Co3Bi2S2 (C2/m)

This crystal was derived from Ni3Bi2S2 (C2/m) by replacing Ni by Co.

PBE: plane-wave DFT (VASP), gave the structure
SevenNet-0: machine-learned potential, relaxed for itself
r2SCAN: meta-GGA DFT (VASP), at the PBE geometry

Computing times, on virtual CPUs of a shared server
Method | k-points | One run
PBE (VASP) | 5×5×5 | 4.8 min on 8 CPUs
r2SCAN (VASP) | 5×5×5 | 22 min on 16 CPUs
SevenNet-0 | n/a | under 1 s on 1 CPU
One run is the wall time to compute the 14-atom cell from scratch, at fixed geometry with those k-points, plus any analysis of its bands, orbitals and charges, which differs between methods.

The density of states is a broadened average over interpolated bands, and can be 20% or more from the value at the Fermi level itself. The formation energy's elemental references include the S8 molecule. Bulk Co3Bi2S2 was computed with parallel spins. At its relaxed geometry under PBE, one antiparallel start ends about 30 meV per magnetic atom higher, and no other order was tried.

The crystal is monoclinic, C2/m (No. 12), with a = 10.853 Å, b = 8.014 Å, c = 7.952 Å, β = 131.7°. Its sites are S 8j (0.2626, 0.262, 0.282); Co 4i (0.2259, 0, 0.203), 4e (1/4, 1/4, 0), 4g (0, 0.239, 0); Bi 4i (0.4954, 0, 0.240), 4i (0.0077, 0, 0.754).

Property | PBE | SevenNet-0 | r2SCAN
Formation energy (eV/atom) | −0.239 | −0.233 | n/a
Spin moment per atom (μB) | 0.14 | n/a | 0.20
Volume per atom (Å³) | 18.43 | 19.88 | n/a
Bulk modulus (GPa) | n/a | 29 | n/a
Density of states within 0.4 eV of E_F (states/eV per atom) | 0.68 | n/a | 0.55

It has no band gap in PBE, and the states at the Fermi level are mainly Co d.

At 0 K, SevenNet-0 finds a vibration that is very soft or unstable.